IrCo2NiAl4 (R-3m)

The starting structure is a calculated one from the Alexandria database (agm004800629).

Method
Structure relaxed by r2SCAN in our DFT code. Also run on that structure: PBEsol+SOC (VASP). Relaxed separately: the hybrid HSE06 (our DFT code) and PBEsol (VASP).

Computing times, on virtual CPUs of a shared AMD EPYC server
Method | k-points | One run
r2SCAN (our DFT code) | 10×10×10 | 2.1 min on 1 CPU
r2SCAN (VASP) | 10×10×10 | not given
PBEsol (VASP) | 10×10×10 | not given
PBEsol+SOC (VASP) | 10×10×10 | not given
MS-B86bl (VASP) | 10×10×10 | not given
r2SCAN (our DFT code, second run) | 10×10×10 | 67 s on 1 CPU
HSE06 (our DFT code) | 8×8×8 | 46 s on 12 CPUs
HISS (our DFT code) | 8×8×8 | 46 s on 12 CPUs
PBEsol+DMFT (w2dynamics) | 10×10×10 | not given
One run is the wall time to compute the 8-atom cell from scratch, at fixed geometry with those k-points, plus any analysis of its bands, orbitals and charges, which differs between methods. DMFT's k-points and times are for primitive cells, which can have fewer atoms, and one run covers its bands and all the iterations of its loop.

r2SCAN tends to overstate a metal's moments. HSE06 tends to make a metal's bands too wide and its moments too large, so a GGA is often nearer to measurement. The density of states is a broadened average over interpolated bands, and can be 20% or more from the value at the Fermi level itself. Bulk IrCo2NiAl4 was computed with parallel spins. At its relaxed geometry under PBEsol, the lower of two antiparallel starts ends within 15 meV per magnetic atom, so the true order is left open. That test may not hold for r2SCAN, which finds much larger moments.

Structure
The crystal is trigonal (R-3m). Its primitive cell in POSCAR format:
IrCo2NiAl4
1.0
2.0492 3.5493 0
-2.0492 3.5493 0
0 -2.3662 6.6974
Al Co Ni Ir
4 2 1 1
Direct
0.123 0.123 0.369
0.877 0.877 0.631
0.3732 0.3732 0.1195
0.6268 0.6268 0.8805
0.2507 0.2507 0.752
0.7493 0.7493 0.248
0 0 0
0.5 0.5 0.5

Properties
Property | r2SCAN | HSE06 | PBEsol | PBEsol+SOC
Formation energy (eV/atom) | −0.714 | −0.801 | −0.699 | n/a
Spin moment per atom (μB) | 0.22 | 0.28 | 0.16 | 0.17
Volume per atom (Å³) | 12.18 | 12.39 | 12.04 | n/a
Density of states at E_F (states/eV per atom) | 0.23 | 0.19 | 0.44 | 0.41

It has no band gap in r2SCAN. It has none in HSE06 or HISS either. Dynamical mean-field theory (PBEsol+DMFT in w2dynamics; U = 7.3 eV and J = 0.88 eV on Co d; U = 8.5 eV and J = 0.93 eV on Ni d) describes the paramagnet at 600 K. Such results depend on U and J. The paramagnet is a Fermi liquid. It has a mass enhancement of 1.5 and no large unscreened d moment.

Stability
At 0 K, the machine-learned potential MACE-MPA-0 finds no imaginary vibration in a supercell of 32 atoms.